Relaxed structures: YSc2N3

In YSc2N3, one Sc atom in 8 was replaced by Al, Zr or Hf. All runs used one cell of 24 atoms, in which the atoms and the lattice relaxed.

Al substituting for Sc in YSc2N3 (P-3m1), 1 in 8, relaxed in r2SCAN (VASP):
{"group": "P3m1", "cell": {"a": 6.528, "c": 7.983}, "sites": [["Al", "1a", 0, 0, 0.6627], ["N", "1a", 0, 0, 0.1801], ["N", "1b", "1/3", "2/3", 0.8194], ["N", "1c", "2/3", "1/3", 0.5007], ["N", "3d", 0.0008, 0.5004, 0.1796], ["N", "3d", 0.1626, 0.3252, 0.504], ["N", "3d", 0.3266, 0.1633, 0.8157], ["Sc", "1b", "1/3", "2/3", 0.3396], ["Sc", "3d", 0.3303, 0.1651, 0.3429], ["Sc", "3d", 0.5, 0, 0.6592], ["Y", "1c", "2/3", "1/3", 0.9986], ["Y", "3d", 0.1661, 0.3321, 0.9981]]}

Al substituting for Sc in YSc2N3 (P-3m1), 1 in 8, relaxed in PBEsol (VASP):
{"group": "P3m1", "cell": {"a": 6.478, "c": 7.921}, "sites": [["Al", "1a", 0, 0, 0.6628], ["N", "1a", 0, 0, 0.1806], ["N", "1b", "1/3", "2/3", 0.8191], ["N", "1c", "2/3", "1/3", 0.5007], ["N", "3d", 0.0006, 0.5003, 0.18], ["N", "3d", 0.1632, 0.3263, 0.5036], ["N", "3d", 0.3273, 0.1636, 0.8157], ["Sc", "1b", "1/3", "2/3", 0.3405], ["Sc", "3d", 0.3307, 0.1653, 0.3427], ["Sc", "3d", 0.5, 0, 0.6591], ["Y", "1c", "2/3", "1/3", 0.9981], ["Y", "3d", 0.1662, 0.3324, 0.9985]]}
